Relaxed structures: Cd7ZnSeTe7

Biaxial strain was applied to Cd7ZnSeTe7 in the (0001) plane. Positive strain is tensile. Indices refer to the conventional cell of the ordered crystal (R3m). The atoms and the rest of the lattice relaxed, so that the only stress is the imposed one.

Cd7ZnSeTe7 (R3m), relaxed in PBEsol (Quantum ESPRESSO):
{"group": "R3m", "cell": {"a": 4.522, "c": 88.784}, "sites": [["Cd", "3a", 0, 0, 0.1278], ["Cd", "3a", 0, 0, 0.2467], ["Cd", "3a", 0, 0, 0.3754], ["Cd", "3a", 0, 0, 0.623], ["Cd", "3a", 0, 0, 0.7516], ["Cd", "3a", 0, 0, 0.8755], ["Cd", "3a", 0, 0, 0.9992], ["Se", "3a", 0, 0, 0.9052], ["Te", "3a", 0, 0, 0.0308], ["Te", "3a", 0, 0, 0.1595], ["Te", "3a", 0, 0, 0.2785], ["Te", "3a", 0, 0, 0.407], ["Te", "3a", 0, 0, 0.531], ["Te", "3a", 0, 0, 0.6546], ["Te", "3a", 0, 0, 0.7832], ["Zn", "3a", 0, 0, 0.5013]]}

Cd7ZnSeTe7 (R3m), -2% biaxial strain in the (0001) plane, relaxed in r2SCAN (VASP):
{"group": "R3m", "cell": {"a": 4.468, "c": 90.997}, "sites": [["Cd", "3a", 0, 0, 0.1282], ["Cd", "3a", 0, 0, 0.247], ["Cd", "3a", 0, 0, 0.3757], ["Cd", "3a", 0, 0, 0.6233], ["Cd", "3a", 0, 0, 0.7519], ["Cd", "3a", 0, 0, 0.8757], ["Cd", "3a", 0, 0, 0.9995], ["Se", "3a", 0, 0, 0.9048], ["Te", "3a", 0, 0, 0.0305], ["Te", "3a", 0, 0, 0.1593], ["Te", "3a", 0, 0, 0.2781], ["Te", "3a", 0, 0, 0.4067], ["Te", "3a", 0, 0, 0.5305], ["Te", "3a", 0, 0, 0.6543], ["Te", "3a", 0, 0, 0.7829], ["Zn", "3a", 0, 0, 0.5015]]}

Cd7ZnSeTe7 (R3m), -2% biaxial strain in the (0001) plane, relaxed in PBEsol (Quantum ESPRESSO):
{"group": "R3m", "cell": {"a": 4.431, "c": 90.262}, "sites": [["Cd", "3a", 0, 0, 0.1282], ["Cd", "3a", 0, 0, 0.247], ["Cd", "3a", 0, 0, 0.3757], ["Cd", "3a", 0, 0, 0.6233], ["Cd", "3a", 0, 0, 0.7519], ["Cd", "3a", 0, 0, 0.8757], ["Cd", "3a", 0, 0, 0.9995], ["Se", "3a", 0, 0, 0.9048], ["Te", "3a", 0, 0, 0.0305], ["Te", "3a", 0, 0, 0.1592], ["Te", "3a", 0, 0, 0.2781], ["Te", "3a", 0, 0, 0.4067], ["Te", "3a", 0, 0, 0.5306], ["Te", "3a", 0, 0, 0.6543], ["Te", "3a", 0, 0, 0.7829], ["Zn", "3a", 0, 0, 0.5014]]}

Cd7ZnSeTe7 (R3m), -1% biaxial strain in the (0001) plane, relaxed in r2SCAN (VASP):
{"group": "R3m", "cell": {"a": 4.513, "c": 90.271}, "sites": [["Cd", "3a", 0, 0, 0.128], ["Cd", "3a", 0, 0, 0.2469], ["Cd", "3a", 0, 0, 0.3756], ["Cd", "3a", 0, 0, 0.6232], ["Cd", "3a", 0, 0, 0.7518], ["Cd", "3a", 0, 0, 0.8755], ["Cd", "3a", 0, 0, 0.9994], ["Se", "3a", 0, 0, 0.905], ["Te", "3a", 0, 0, 0.0307], ["Te", "3a", 0, 0, 0.1594], ["Te", "3a", 0, 0, 0.2783], ["Te", "3a", 0, 0, 0.4069], ["Te", "3a", 0, 0, 0.5307], ["Te", "3a", 0, 0, 0.6545], ["Te", "3a", 0, 0, 0.783], ["Zn", "3a", 0, 0, 0.5014]]}

Cd7ZnSeTe7 (R3m), -1% biaxial strain in the (0001) plane, relaxed in PBEsol (Quantum ESPRESSO):
{"group": "R3m", "cell": {"a": 4.476, "c": 89.519}, "sites": [["Cd", "3a", 0, 0, 0.0006], ["Cd", "3a", 0, 0, 0.1244], ["Cd", "3a", 0, 0, 0.2482], ["Cd", "3a", 0, 0, 0.3768], ["Cd", "3a", 0, 0, 0.6244], ["Cd", "3a", 0, 0, 0.7532], ["Cd", "3a", 0, 0, 0.872], ["Se", "3a", 0, 0, 0.095], ["Te", "3a", 0, 0, 0.217], ["Te", "3a", 0, 0, 0.3455], ["Te", "3a", 0, 0, 0.4692], ["Te", "3a", 0, 0, 0.5932], ["Te", "3a", 0, 0, 0.7217], ["Te", "3a", 0, 0, 0.8406], ["Te", "3a", 0, 0, 0.9694], ["Zn", "3a", 0, 0, 0.4987]]}

Cd7ZnSeTe7 (R3m), +1% biaxial strain in the (0001) plane, relaxed in r2SCAN (VASP):
{"group": "R3m", "cell": {"a": 4.605, "c": 88.858}, "sites": [["Cd", "3a", 0, 0, 0.001], ["Cd", "3a", 0, 0, 0.1247], ["Cd", "3a", 0, 0, 0.2486], ["Cd", "3a", 0, 0, 0.3771], ["Cd", "3a", 0, 0, 0.6248], ["Cd", "3a", 0, 0, 0.7534], ["Cd", "3a", 0, 0, 0.8724], ["Se", "3a", 0, 0, 0.0947], ["Te", "3a", 0, 0, 0.2167], ["Te", "3a", 0, 0, 0.3452], ["Te", "3a", 0, 0, 0.4689], ["Te", "3a", 0, 0, 0.5929], ["Te", "3a", 0, 0, 0.7214], ["Te", "3a", 0, 0, 0.8404], ["Te", "3a", 0, 0, 0.9691], ["Zn", "3a", 0, 0, 0.4987]]}

Cd7ZnSeTe7 (R3m), +1% biaxial strain in the (0001) plane, relaxed in PBEsol (Quantum ESPRESSO):
{"group": "R3m", "cell": {"a": 4.567, "c": 88.063}, "sites": [["Cd", "3a", 0, 0, 0.1276], ["Cd", "3a", 0, 0, 0.2466], ["Cd", "3a", 0, 0, 0.3752], ["Cd", "3a", 0, 0, 0.6228], ["Cd", "3a", 0, 0, 0.7514], ["Cd", "3a", 0, 0, 0.8754], ["Cd", "3a", 0, 0, 0.999], ["Se", "3a", 0, 0, 0.9053], ["Te", "3a", 0, 0, 0.0309], ["Te", "3a", 0, 0, 0.1596], ["Te", "3a", 0, 0, 0.2786], ["Te", "3a", 0, 0, 0.4071], ["Te", "3a", 0, 0, 0.5312], ["Te", "3a", 0, 0, 0.6548], ["Te", "3a", 0, 0, 0.7833], ["Zn", "3a", 0, 0, 0.5012]]}

Cd7ZnSeTe7 (R3m), +2% biaxial strain in the (0001) plane, relaxed in r2SCAN (VASP):
{"group": "R3m", "cell": {"a": 4.65, "c": 88.177}, "sites": [["Cd", "3a", 0, 0, 0.1274], ["Cd", "3a", 0, 0, 0.2465], ["Cd", "3a", 0, 0, 0.375], ["Cd", "3a", 0, 0, 0.6227], ["Cd", "3a", 0, 0, 0.7512], ["Cd", "3a", 0, 0, 0.8752], ["Cd", "3a", 0, 0, 0.9989], ["Se", "3a", 0, 0, 0.9054], ["Te", "3a", 0, 0, 0.031], ["Te", "3a", 0, 0, 0.1597], ["Te", "3a", 0, 0, 0.2788], ["Te", "3a", 0, 0, 0.4072], ["Te", "3a", 0, 0, 0.5313], ["Te", "3a", 0, 0, 0.6549], ["Te", "3a", 0, 0, 0.7834], ["Zn", "3a", 0, 0, 0.5013]]}

Cd7ZnSeTe7 (R3m), +2% biaxial strain in the (0001) plane, relaxed in PBEsol (Quantum ESPRESSO):
{"group": "R3m", "cell": {"a": 4.612, "c": 87.357}, "sites": [["Cd", "3a", 0, 0, 0.0011], ["Cd", "3a", 0, 0, 0.1247], ["Cd", "3a", 0, 0, 0.2488], ["Cd", "3a", 0, 0, 0.3773], ["Cd", "3a", 0, 0, 0.625], ["Cd", "3a", 0, 0, 0.7535], ["Cd", "3a", 0, 0, 0.8726], ["Se", "3a", 0, 0, 0.0945], ["Te", "3a", 0, 0, 0.2166], ["Te", "3a", 0, 0, 0.3451], ["Te", "3a", 0, 0, 0.4687], ["Te", "3a", 0, 0, 0.5928], ["Te", "3a", 0, 0, 0.7212], ["Te", "3a", 0, 0, 0.8403], ["Te", "3a", 0, 0, 0.9689], ["Zn", "3a", 0, 0, 0.4988]]}

Cd7ZnSeTe7 (R3m), +2% biaxial strain in the (0001) plane, other dimensions held, relaxed in r2SCAN (VASP):
{"group": "R3m", "cell": {"a": 4.65, "c": 89.559}, "sites": [["Cd", "3a", 0, 0, 0.1275], ["Cd", "3a", 0, 0, 0.2467], ["Cd", "3a", 0, 0, 0.3752], ["Cd", "3a", 0, 0, 0.6229], ["Cd", "3a", 0, 0, 0.7513], ["Cd", "3a", 0, 0, 0.8753], ["Cd", "3a", 0, 0, 0.999], ["Se", "3a", 0, 0, 0.9052], ["Te", "3a", 0, 0, 0.031], ["Te", "3a", 0, 0, 0.1595], ["Te", "3a", 0, 0, 0.2787], ["Te", "3a", 0, 0, 0.4071], ["Te", "3a", 0, 0, 0.5311], ["Te", "3a", 0, 0, 0.6548], ["Te", "3a", 0, 0, 0.7833], ["Zn", "3a", 0, 0, 0.5013]]}

Cd7ZnSeTe7 (R3m), +2% biaxial strain in the (0001) plane, other dimensions held, relaxed in PBEsol (Quantum ESPRESSO):
{"group": "R3m", "cell": {"a": 4.612, "c": 88.785}, "sites": [["Cd", "3a", 0, 0, 0.001], ["Cd", "3a", 0, 0, 0.1246], ["Cd", "3a", 0, 0, 0.2487], ["Cd", "3a", 0, 0, 0.3771], ["Cd", "3a", 0, 0, 0.6249], ["Cd", "3a", 0, 0, 0.7533], ["Cd", "3a", 0, 0, 0.8725], ["Se", "3a", 0, 0, 0.0947], ["Te", "3a", 0, 0, 0.2168], ["Te", "3a", 0, 0, 0.3452], ["Te", "3a", 0, 0, 0.4688], ["Te", "3a", 0, 0, 0.5929], ["Te", "3a", 0, 0, 0.7213], ["Te", "3a", 0, 0, 0.8405], ["Te", "3a", 0, 0, 0.9691], ["Zn", "3a", 0, 0, 0.4987]]}
